Relaxed structures: VNi3

Films of VNi3 were cut with (0001) or (10-10) faces. Each has the bulk's composition, and bare surfaces. The in-plane lattice was held at the bulk's, and all atoms relaxed.

VNi3 (P63/mmc), relaxed in r2SCAN+rVV10:
{"group": "P6_3/mmc", "cell": {"a": 4.924, "c": 4.103}, "sites": [["Ni", "6h", 0.1662, 0.3323, 0.25], ["V", "2d", "1/3", "2/3", 0.75]]}

The (0001) surface of VNi3 (P63/mmc), 8.2 Å film, relaxed in r2SCAN:
16
Lattice="4.9381 0 0 -2.469 4.2765 0 0 0 19.1491" pbc="T T F"
Ni 0 1.442 6.542
Ni -1.22 3.555 6.542
Ni 1.22 3.555 6.542
V 2.469 1.425 6.594
V 0 2.851 8.485
Ni 1.23 0.71 8.562
Ni 3.708 0.71 8.562
Ni 2.469 2.856 8.562
Ni 0 1.421 10.587
Ni -1.239 3.566 10.587
Ni 1.239 3.566 10.587
V 2.469 1.425 10.664
Ni 1.249 0.721 12.607
Ni 3.689 0.721 12.607
Ni 2.469 2.834 12.607
V 0 2.851 12.556

The (0001) surface of VNi3 (P63/mmc), 8.2 Å film, relaxed in PBEsol:
16
Lattice="4.9273 0 0 -2.4637 4.2672 0 0 0 19.1491" pbc="T T F"
Ni 0 1.438 6.555
V 2.464 1.422 6.597
Ni -1.218 3.548 6.555
Ni 1.218 3.548 6.555
V 0 2.845 8.49
Ni 1.229 0.709 8.567
Ni 3.699 0.709 8.567
Ni 2.464 2.849 8.567
Ni 0 1.419 10.582
Ni -1.235 3.558 10.582
Ni 1.235 3.558 10.582
V 2.464 1.422 10.659
Ni 1.246 0.719 12.594
Ni 3.682 0.719 12.594
V 0 2.845 12.552
Ni 2.464 2.829 12.594

The (0001) surface of VNi3 (P63/mmc), 8.2 Å film, relaxed in r2SCAN+rVV10:
16
Lattice="4.9238 0 0 -2.4619 4.2641 0 0 0 19.1491" pbc="T T F"
Ni 0 1.437 6.549
Ni -1.217 3.545 6.549
Ni 1.217 3.545 6.549
V 2.462 1.421 6.595
V 0 2.843 8.491
Ni 1.226 0.708 8.565
Ni 3.698 0.708 8.565
Ni 2.462 2.848 8.565
Ni 0 1.416 10.584
Ni -1.236 3.556 10.584
Ni 1.236 3.556 10.584
V 2.462 1.421 10.658
Ni 1.245 0.719 12.6
Ni 3.679 0.719 12.6
V 0 2.843 12.554
Ni 2.462 2.827 12.6

The (10-10) surface of VNi3 (P63/mmc), 8.5 Å film, relaxed in r2SCAN:
16
Lattice="4.9381 0 0 0 4.1163 0 0 0 20.112" pbc="T T F"
Ni 2.469 3.087 6.638
V 0 3.087 6.669
Ni 1.256 1.029 7.149
Ni 3.682 1.029 7.149
Ni 1.234 3.087 8.681
Ni 3.704 3.087 8.681
V 0 1.029 9.206
Ni 2.469 1.029 9.327
Ni 0 3.087 10.785
V 2.469 3.087 10.906
Ni 1.235 1.029 11.431
Ni 3.703 1.029 11.431
Ni 1.213 3.087 12.963
Ni 3.725 3.087 12.963
V 2.469 1.029 13.443
Ni 0 1.029 13.474

The (10-10) surface of VNi3 (P63/mmc), 8.5 Å film, relaxed in PBEsol:
16
Lattice="4.9273 0 0 0 4.0994 0 0 0 20.112" pbc="T T F"
Ni 2.464 3.075 6.637
V 0 3.075 6.664
Ni 1.252 1.025 7.158
Ni 3.675 1.025 7.158
Ni 1.23 3.075 8.678
Ni 3.697 3.075 8.678
V 0 1.025 9.219
Ni 2.464 1.025 9.335
Ni 0 3.075 10.777
V 2.464 3.075 10.893
Ni 1.233 1.025 11.434
Ni 3.694 1.025 11.434
Ni 1.212 3.075 12.954
Ni 3.716 3.075 12.954
V 2.464 1.025 13.448
Ni 0 1.025 13.475

The (10-10) surface of VNi3 (P63/mmc), 8.5 Å film, relaxed in r2SCAN+rVV10:
16
Lattice="4.9238 0 0 0 4.1029 0 0 0 20.112" pbc="T T F"
Ni 2.462 3.077 6.64
V 0 3.077 6.668
Ni 1.253 1.026 7.157
Ni 3.671 1.026 7.157
Ni 1.232 3.077 8.682
Ni 3.692 3.077 8.682
V 0 1.026 9.212
Ni 2.462 1.026 9.33
Ni 0 3.077 10.782
V 2.462 3.077 10.9
Ni 1.23 1.026 11.43
Ni 3.694 1.026 11.43
Ni 1.209 3.077 12.955
Ni 3.715 3.077 12.955
V 2.462 1.026 13.444
Ni 0 1.026 13.472
